Relaxed structures: Ca2Pt4CuSi3

One point defect at a time was put into Ca2Pt4CuSi3: Ca-on-Si antisite (4-fold site); Cu-on-Si antisite (4-fold site); Cu-on-Pt antisite (site 3 of 3). The perfect cell has 30 atoms. Its lattice was held, and the atoms relaxed.

Ca2Pt4CuSi3 (P-4m2), relaxed in r2SCAN:
{"group": "P-4m2", "cell": {"a": 4.155, "c": 10.054}, "sites": [["Ca", "2g", 0, 0.5, 0.7421], ["Cu", "1c", 0.5, 0.5, 0.5], ["Pt", "1a", 0, 0, 0], ["Pt", "1b", 0.5, 0.5, 0], ["Pt", "2g", 0, 0.5, 0.3644], ["Si", "1d", 0, 0, 0.5], ["Si", "2g", 0, 0.5, 0.1314]]}

Ca2Pt4CuSi3 (P-4m2), relaxed in PBEsol:
{"group": "P-4m2", "cell": {"a": 4.112, "c": 10.102}, "sites": [["Ca", "2g", 0, 0.5, 0.742], ["Cu", "1c", 0.5, 0.5, 0.5], ["Pt", "1a", 0, 0, 0], ["Pt", "1b", 0.5, 0.5, 0], ["Pt", "2g", 0, 0.5, 0.3638], ["Si", "1d", 0, 0, 0.5], ["Si", "2g", 0, 0.5, 0.1326]]}

A neutral Ca-on-Si antisite (4-fold site) in Ca2Pt4CuSi3 (P-4m2), 30-atom cell, relaxed in r2SCAN:
{"group": "C222", "cell": {"a": 5.876, "b": 17.629, "c": 10.054}, "sites": [["Ca", "2d", 0, 0, 0.5], ["Ca", "4k", 0.25, 0.25, 0.7468], ["Ca", "8l", 0.2475, 0.0854, 0.2446], ["Cu", "2c", 0, 0.5, 0.5], ["Cu", "4h", 0, 0.1645, 0.5], ["Pt", "2a", 0, 0, 0], ["Pt", "2b", 0, 0.5, 0], ["Pt", "4g", 0, 0.1735, 0], ["Pt", "4g", 0, 0.3377, 0], ["Pt", "4k", 0.25, 0.25, 0.3633], ["Pt", "8l", 0.2168, 0.4076, 0.6486], ["Si", "4h", 0, 0.3294, 0.5], ["Si", "4k", 0.25, 0.25, 0.1305], ["Si", "8l", 0.2392, 0.0836, 0.8762]]}

A neutral Ca-on-Si antisite (4-fold site) in Ca2Pt4CuSi3 (P-4m2), 30-atom cell, relaxed in PBEsol:
{"group": "C222", "cell": {"a": 5.816, "b": 17.447, "c": 10.102}, "sites": [["Ca", "2d", 0, 0, 0.5], ["Ca", "4k", 0.25, 0.25, 0.7486], ["Ca", "8l", 0.2458, 0.0853, 0.2461], ["Cu", "2c", 0, 0.5, 0.5], ["Cu", "4h", 0, 0.1658, 0.5], ["Pt", "2a", 0, 0, 0], ["Pt", "2b", 0, 0.5, 0], ["Pt", "4g", 0, 0.1697, 0], ["Pt", "4g", 0, 0.3358, 0], ["Pt", "4k", 0.25, 0.25, 0.36], ["Pt", "8l", 0.2159, 0.4071, 0.6471], ["Si", "4h", 0, 0.3274, 0.5], ["Si", "4k", 0.25, 0.25, 0.1293], ["Si", "8l", 0.2439, 0.0827, 0.8728]]}

A neutral Cu-on-Si antisite (4-fold site) in Ca2Pt4CuSi3 (P-4m2), 30-atom cell, relaxed in r2SCAN:
{"group": "C222", "cell": {"a": 5.876, "b": 17.629, "c": 10.054}, "sites": [["Ca", "4k", 0.25, 0.25, 0.7375], ["Ca", "8l", 0.2431, 0.0829, 0.2566], ["Cu", "2c", 0, 0.5, 0.5], ["Cu", "2d", 0, 0, 0.5], ["Cu", "4h", 0, 0.1569, 0.5], ["Pt", "2a", 0, 0, 0], ["Pt", "2b", 0, 0.5, 0], ["Pt", "4g", 0, 0.1666, 0], ["Pt", "4g", 0, 0.329, 0], ["Pt", "4k", 0.25, 0.25, 0.3742], ["Pt", "8l", 0.2338, 0.4153, 0.6457], ["Si", "4h", 0, 0.3361, 0.5], ["Si", "4k", 0.25, 0.25, 0.138], ["Si", "8l", 0.2459, 0.4148, 0.8752]]}

A neutral Cu-on-Si antisite (4-fold site) in Ca2Pt4CuSi3 (P-4m2), 30-atom cell, relaxed in PBEsol:
{"group": "C222", "cell": {"a": 5.816, "b": 17.447, "c": 10.102}, "sites": [["Ca", "4k", 0.25, 0.25, 0.7375], ["Ca", "8l", 0.243, 0.0827, 0.2572], ["Cu", "2c", 0, 0.5, 0.5], ["Cu", "2d", 0, 0, 0.5], ["Cu", "4h", 0, 0.157, 0.5], ["Pt", "2a", 0, 0, 0], ["Pt", "2b", 0, 0.5, 0], ["Pt", "4g", 0, 0.1677, 0], ["Pt", "4g", 0, 0.3304, 0], ["Pt", "4k", 0.25, 0.25, 0.3734], ["Pt", "8l", 0.2344, 0.4155, 0.6458], ["Si", "4h", 0, 0.3362, 0.5], ["Si", "4k", 0.25, 0.25, 0.1389], ["Si", "8l", 0.2478, 0.415, 0.8733]]}

A neutral Cu-on-Pt antisite (site 3 of 3) in Ca2Pt4CuSi3 (P-4m2), 30-atom cell, relaxed in r2SCAN:
30
Lattice="4.1552 4.1552 0 -4.1552 8.3103 0 0 0 10.0537" pbc="T T T"
Pt -0.014 4.192 0.003
Pt 2.05 6.244 0.017
Pt -2.05 10.377 0.017
Pt 0.014 12.429 0.003
Si 2.078 4.155 1.319
Si -2.053 8.281 1.324
Si 2.053 8.34 1.324
Ca 0 2.078 2.506
Ca 0.025 6.217 2.644
Ca -0.025 10.404 2.644
Pt 2.078 4.155 3.668
Pt -2.066 8.32 3.674
Pt 2.066 8.301 3.674
Si -0.004 0.116 5.031
Si 0.004 4.039 5.031
Cu -2.078 6.233 5.043
Si 0 8.31 5.046
Cu 1.805 2.079 5.067
Cu 2.35 6.231 5.067
Pt 0.093 6.18 6.292
Pt -0.093 10.441 6.292
Cu 0 2.078 6.556
Ca -2.08 4.177 7.436
Ca -2.075 8.289 7.436
Ca 2.078 4.155 7.479
Si 0.006 6.243 8.658
Si -0.006 10.378 8.658
Si 0 2.078 8.839
Pt -2.078 6.233 9.996
Pt 0 8.31 10.008

A neutral Cu-on-Pt antisite (site 3 of 3) in Ca2Pt4CuSi3 (P-4m2), 30-atom cell, relaxed in PBEsol:
30
Lattice="4.1123 4.1123 0 -4.1123 8.2245 0 0 0 10.1016" pbc="T T T"
Pt -0.011 4.147 0.006
Pt 2.028 6.179 0.018
Pt -2.028 10.27 0.018
Pt 0.011 12.302 0.006
Si 2.056 4.112 1.343
Si -2.032 8.192 1.338
Si 2.032 8.257 1.338
Ca 0 2.056 2.518
Ca 0.026 6.151 2.659
Ca -0.026 10.298 2.659
Pt 2.056 4.112 3.687
Pt -2.041 8.23 3.682
Pt 2.041 8.219 3.682
Si 0 0.125 5.056
Cu 1.778 2.052 5.09
Si 0 3.988 5.056
Cu -2.056 6.168 5.073
Cu 2.334 6.173 5.09
Si 0 8.225 5.073
Pt 0.1 6.111 6.323
Pt -0.1 10.338 6.323
Cu 0 2.056 6.606
Ca -2.058 4.137 7.468
Ca 2.056 4.112 7.514
Ca -2.054 8.2 7.468
Si 0.009 6.175 8.684
Si -0.009 10.274 8.684
Si 0 2.056 8.87
Pt -2.056 6.168 10.038
Pt 0 8.225 10.05
